Relaxed structures: WMo3S4Te4

One point defect at a time was put into WMo3S4Te4: S vacancy (next to 3 Mo); Mo vacancy (next to 2 S and 4 Te); Mo-on-Te antisite (next to 3 Mo). The perfect cell has 24 atoms. Its lattice was held, and the atoms relaxed.

A neutral S vacancy (next to 3 Mo) in WMo3S4Te4 (Pmm2), 24-atom cell, relaxed in r2SCAN+rVV10:
23
Lattice="-3.3517 0 5.7812 3.3517 0 5.7812 0 13.7776 0" pbc="T T T"
Mo -0.002 0.01 1.777
Te 0.002 5.052 2.173
Te -0.023 8.709 2.192
S -0.001 1.534 3.634
S -0.002 12.257 3.633
Mo 0.01 6.89 4.216
W -1.676 0.008 4.492
W 1.676 0.005 4.49
S -1.676 8.401 5.012
S 1.676 8.394 5.024
S -1.676 5.361 5.067
Te -1.676 1.85 6.496
Te 1.676 1.852 6.486
Te -1.676 11.947 6.497
Te 1.676 11.943 6.494
Mo 1.676 6.892 6.829
Mo -1.676 6.886 6.898
Mo 0.002 0.01 7.558
Te -0.002 5.052 7.954
Te 0.023 8.709 7.973
S 0.001 1.534 9.416
S 0.002 12.257 9.415
Mo -0.01 6.89 9.997

A neutral S vacancy (next to 3 Mo) in WMo3S4Te4 (Pmm2), 24-atom cell, relaxed in rVV10:
23
Lattice="-3.4012 0 5.8649 3.4012 0 5.8649 0 13.775 0" pbc="T T T"
Mo -0.002 0.007 1.786
Te 0.001 5.023 2.229
Te -0.02 8.738 2.245
S -0.001 1.553 3.668
S -0.002 12.23 3.667
Mo 0.011 6.889 4.303
W -1.701 0.006 4.535
W 1.701 0.002 4.532
S -1.701 8.422 5.106
S 1.701 8.416 5.116
S -1.701 5.336 5.159
Te -1.701 1.879 6.57
Te 1.701 1.881 6.559
Te -1.701 11.911 6.57
Te 1.701 11.906 6.568
Mo 1.701 6.893 6.944
Mo -1.701 6.884 7.013
Mo 0.002 0.007 7.651
Te -0.001 5.023 8.093
Te 0.02 8.738 8.11
S 0.001 1.553 9.533
S 0.002 12.23 9.532
Mo -0.011 6.889 10.168

A neutral Mo vacancy (next to 2 S and 4 Te) in WMo3S4Te4 (Pmm2), 24-atom cell, relaxed in r2SCAN+rVV10:
{"group": "Amm2", "cell": {"a": 13.778, "b": 6.703, "c": 11.562}, "sites": [["Mo", "2a", 0, 0, 0.6601], ["Mo", "2b", 0.5, 0, 0.3589], ["Mo", "2b", 0.5, 0, 0.8583], ["Mo", "4e", 0.5, 0.2498, 0.0924], ["S", "4c", 0.1111, 0, 0.3234], ["S", "4c", 0.113, 0, 0.8146], ["S", "8f", 0.3889, 0.2496, 0.9329], ["Te", "4c", 0.3666, 0, 0.6847], ["Te", "4c", 0.3668, 0, 0.1858], ["Te", "8f", 0.1283, 0.2304, 0.0664], ["W", "4d", 0, 0.2476, 0.8843]]}

A neutral Mo vacancy (next to 2 S and 4 Te) in WMo3S4Te4 (Pmm2), 24-atom cell, relaxed in rVV10:
{"group": "Amm2", "cell": {"a": 13.775, "b": 6.802, "c": 11.73}, "sites": [["Mo", "2a", 0, 0, 0.6585], ["Mo", "2b", 0.5, 0, 0.3615], ["Mo", "2b", 0.5, 0, 0.8609], ["Mo", "4e", 0.5, 0.2498, 0.0943], ["S", "4c", 0.1123, 0, 0.3195], ["S", "4c", 0.1146, 0, 0.8131], ["S", "8f", 0.3873, 0.2496, 0.9351], ["Te", "4c", 0.3643, 0, 0.6871], ["Te", "4c", 0.3646, 0, 0.1882], ["Te", "8f", 0.1311, 0.2342, 0.0639], ["W", "4d", 0, 0.2487, 0.8818]]}

A neutral Mo-on-Te antisite (next to 3 Mo) in WMo3S4Te4 (Pmm2), 24-atom cell, spin-polarized, relaxed in r2SCAN+rVV10:
24
Lattice="-3.3517 0 5.7812 3.3517 0 5.7812 0 13.7776 0" pbc="T T T"
Mo 0 0.034 1.822
Te 0 8.688 2.123
Mo 0 5.148 2.249
S 0 1.587 3.665
S 0 12.296 3.682
Mo 0 6.896 4.163
W -1.675 0.052 4.533
W 1.675 0.052 4.533
S -1.664 5.286 4.963
S 1.664 5.286 4.963
S -1.719 8.384 4.99
S 1.719 8.384 4.99
Te -1.689 1.884 6.544
Te 1.689 1.884 6.544
Te -1.671 11.979 6.534
Te 1.671 11.979 6.534
Mo -1.704 6.813 6.831
Mo 1.704 6.813 6.831
Mo 0 0.052 7.605
Te 0 4.945 7.922
Te 0 8.649 7.905
S 0 1.578 9.46
S 0 12.299 9.459
Mo 0 6.806 9.904

A neutral Mo-on-Te antisite (next to 3 Mo) in WMo3S4Te4 (Pmm2), 24-atom cell, spin-polarized, relaxed in rVV10:
24
Lattice="-3.4012 0 5.8649 3.4012 0 5.8649 0 13.775 0" pbc="T T T"
Mo 0 0.026 1.809
Te 0 8.744 2.197
Mo 0 5.159 2.332
S 0 1.606 3.674
S 0 12.265 3.694
Mo 0 6.905 4.26
W -1.7 0.046 4.553
W 1.7 0.046 4.553
S -1.688 5.269 5.073
S 1.688 5.269 5.073
S -1.747 8.407 5.104
S 1.747 8.407 5.104
Te -1.713 1.909 6.597
Te 1.713 1.909 6.597
Te -1.695 11.937 6.586
Te 1.695 11.937 6.586
Mo -1.751 6.807 6.975
Mo 1.751 6.807 6.975
Mo 0 0.044 7.676
Te 0 4.915 8.077
Te 0 8.672 8.057
S 0 1.592 9.557
S 0 12.267 9.556
Mo 0 6.805 10.094
